Relaxed structures: BaB6

In BaB6, one Ba atom in 4 was replaced by Sr, Cs or La. All runs used one cell of 28 atoms, in which the atoms and the lattice relaxed.

Cs substituting for Ba in BaB6 (Pm-3m), 1 in 4, spin-polarized, relaxed in r2SCAN (VASP):
{"group": "Im-3m", "cell": {"a": 8.574}, "sites": [["B", "48k", 0.1023, 0.2501, 0.2501], ["Ba", "6b", 0, 0, 0.5], ["Cs", "2a", 0, 0, 0]]}

Cs substituting for Ba in BaB6 (Pm-3m), 1 in 4, spin-polarized, relaxed in PBEsol (GPAW):
{"group": "Im-3m", "cell": {"a": 8.526}, "sites": [["B", "48k", 0.1019, 0.25, 0.25], ["Ba", "6b", 0, 0, 0.5], ["Cs", "2a", 0, 0, 0]]}
